TiRh2Pd (P4/mmm)

The starting structure is a calculated one from the Alexandria database (agm002358290).

Our DFT code relaxed the cell in r2SCAN, with our DFT code's soft PAW datasets, plane waves to 500 eV, Gaussian smearing of 0.1 eV. A copy was also relaxed with the hybrid HSE06 (our DFT code).

Computing times, on virtual CPUs of a shared AMD EPYC server
Method | k-points | One run
r2SCAN (our DFT code) | 10×10×10 | 33 s on 1 CPU
r2SCAN-L (VASP) | 10×10×10 | not given
LAK (VASP) | 10×10×10 | not given
HSE06 (our DFT code) | 8×8×8 | 29 s on 4 CPUs
RPA@r2SCAN (VASP) | n/a | not given
One run is the wall time to compute the 4-atom cell from scratch, at fixed geometry with those k-points, plus any analysis of its bands, orbitals and charges, which differs between methods. The RPA's time for a cell covers about twenty starts of its program, on the primitive cell and several k-meshes, which count as one run.

The plasma energy is the unscreened one, from the bands' slopes on the Fermi surface, which was sampled on a fine grid of its own, and not on the k-mesh. It is not the plasmon's energy, which is shifted by transitions between bands. Among metals that have been measured, Drude fits to optical data mostly come within 10% of such values for simple and noble metals. They are up to about 40% lower for transition metals and their compounds, and lower still for strongly correlated ones. The mean over directions is a root mean square. The resistivity is only the part that phonons cause in a perfect, ordered crystal, by the Boltzmann equation with harmonic phonons and no thermal expansion. In tests, half of 74 compounds measured 1.1 to 2 times r2SCAN's value, or 1.2 to 2.1 times PBEsol's, in part from their defects. A quarter measured more, carbides often several times as much, and a few about a third less than was computed. The mean over directions is the inverse of the mean conductivity, and is near a polycrystal's value. HSE06 tends to make a metal's bands too wide and its moments too large, so a GGA is often nearer to measurement.

The crystal is tetragonal, P4/mmm (No. 123), with a = 3.882 Å, c = 3.763 Å. Its sites are Ti 1a (0, 0, 0); Rh 2e (0, 1/2, 1/2); Pd 1c (1/2, 1/2, 0).

At 0 K, r2SCAN finds no imaginary vibration in a supercell of 144 atoms. The RPA's numerical error is about 5 meV per atom in a crystal with a clear gap and 15 in one without, or at times three times that, so it doesn't resolve smaller differences. In RPA@r2SCAN (VASP), at the r2SCAN geometry, this crystal's formation energy from the elements is −0.605 eV/atom.

Method | Formation energy (eV/atom) | Volume per atom (Å³) | Resistivity from phonons at 300 K (mean over directions), in μΩ cm | Drude plasma energy (mean over directions), in eV
r2SCAN | −0.634 | 14.17 | 13.7 | 5.42
HSE06 | −0.737 | 14.00 | n/a | n/a

It has no band gap in r2SCAN. It has none in HSE06 either.